Relaxed structures: Ta2O5

Hydrostatic pressure was applied to Ta2O5. The atoms and the lattice relaxed at each pressure.

Ta2O5 (I4/mmm), at 1.5 GPa, relaxed in PBE (GPAW):
{"group": "I4/mmm", "cell": {"a": 5.286, "c": 9.562}, "sites": [["O", "2a", 0, 0, 0], ["O", "8f", 0.25, 0.25, 0.25], ["Ta", "4e", 0, 0, 0.1978]]}

Ta2O5 (I4/mmm), at 3 GPa, relaxed in PBE (GPAW):
{"group": "I4/mmm", "cell": {"a": 5.278, "c": 9.492}, "sites": [["O", "2a", 0, 0, 0], ["O", "8f", 0.25, 0.25, 0.25], ["Ta", "4e", 0, 0, 0.1984]]}

Ta2O5 (I4/mmm), at 4.5 GPa, relaxed in PBE (GPAW):
{"group": "I4/mmm", "cell": {"a": 5.271, "c": 9.421}, "sites": [["O", "2a", 0, 0, 0], ["O", "8f", 0.25, 0.25, 0.25], ["Ta", "4e", 0, 0, 0.1991]]}

Ta2O5 (I4/mmm), at 6 GPa, relaxed in PBE (GPAW):
{"group": "I4/mmm", "cell": {"a": 5.266, "c": 9.346}, "sites": [["O", "2a", 0, 0, 0], ["O", "8f", 0.25, 0.25, 0.25], ["Ta", "4e", 0, 0, 0.1999]]}
